Relaxed structures: MgAuCu2

Films of MgAuCu2 with (100) faces were cut to different thicknesses. Each has the bulk's composition, and bare surfaces. Indices refer to the conventional cell of the ordered crystal (I4/mmm). On the tetragonal axes of the simpler crystal in which Mg and Au aren't told apart, (100) is of the type {110}. The in-plane lattice was held at the bulk's, and all atoms relaxed.

The (100) surface of MgAuCu2 (I4/mmm), 3.9 Å film, relaxed in r2SCAN:
8
Lattice="7.7192 0 0 0 3.8579 0 0 0 14.9264" pbc="T T F"
Mg 3.86 1.929 6.24
Cu 1.766 0 6.703
Cu 5.953 0 6.703
Au 0 1.929 6.687
Au 3.86 0 8.24
Cu 2.094 1.929 8.223
Cu 5.625 1.929 8.223
Mg 0 0 8.687

The (100) surface of MgAuCu2 (I4/mmm), 3.9 Å film, relaxed in PBEsol:
8
Lattice="7.6308 0 0 0 3.853 0 0 0 14.9264" pbc="T T F"
Mg 3.815 1.927 6.236
Cu 1.741 0 6.702
Cu 5.89 0 6.702
Au 0 1.927 6.675
Cu 2.075 1.927 8.224
Cu 5.556 1.927 8.224
Au 3.815 0 8.252
Mg 0 0 8.69

The (100) surface of MgAuCu2 (I4/mmm), 5.8 Å film, relaxed in r2SCAN:
12
Lattice="7.7192 0 0 0 3.8579 0 0 0 16.8529" pbc="T T F"
Mg 3.86 1.929 6.383
Au 0 1.929 6.539
Cu 1.864 0 6.685
Cu 5.856 0 6.685
Mg 0 0 8.426
Au 3.86 0 8.426
Cu 1.974 1.929 8.426
Cu 5.745 1.929 8.426
Cu 1.864 0 10.168
Cu 5.856 0 10.168
Au 0 1.929 10.314
Mg 3.86 1.929 10.47

The (100) surface of MgAuCu2 (I4/mmm), 5.8 Å film, relaxed in PBEsol:
12
Lattice="7.6308 0 0 0 3.853 0 0 0 16.8529" pbc="T T F"
Mg 3.815 1.927 6.377
Au 0 1.927 6.538
Cu 1.838 0 6.681
Cu 5.793 0 6.681
Mg 0 0 8.426
Au 3.815 0 8.426
Cu 1.954 1.927 8.426
Cu 5.677 1.927 8.426
Cu 1.838 0 10.172
Cu 5.793 0 10.172
Au 0 1.927 10.315
Mg 3.815 1.927 10.475

The (100) surface of MgAuCu2 (I4/mmm), 7.7 Å film, relaxed in r2SCAN:
16
Lattice="7.7192 0 0 0 3.8579 0 0 0 18.7793" pbc="T T F"
Mg 3.86 1.929 6.363
Au 0 1.929 6.545
Cu 1.829 0 6.682
Cu 5.89 0 6.682
Au 3.86 0 8.324
Mg 0 0 8.51
Cu 1.921 1.929 8.451
Cu 5.798 1.929 8.451
Cu 1.939 0 10.329
Cu 5.78 0 10.329
Mg 3.86 1.929 10.269
Au 0 1.929 10.455
Cu 2.03 1.929 12.098
Cu 5.689 1.929 12.098
Au 3.86 0 12.234
Mg 0 0 12.416

The (100) surface of MgAuCu2 (I4/mmm), 7.7 Å film, relaxed in PBEsol:
16
Lattice="7.6308 0 0 0 3.853 0 0 0 18.7793" pbc="T T F"
Mg 3.815 1.927 6.361
Au 0 1.927 6.54
Cu 1.808 0 6.677
Cu 5.823 0 6.677
Au 3.815 0 8.335
Cu 1.9 1.927 8.448
Cu 5.73 1.927 8.448
Mg 0 0 8.506
Cu 1.915 0 10.331
Cu 5.716 0 10.331
Mg 3.815 1.927 10.273
Au 0 1.927 10.444
Cu 2.008 1.927 12.103
Cu 5.623 1.927 12.103
Au 3.815 0 12.239
Mg 0 0 12.418
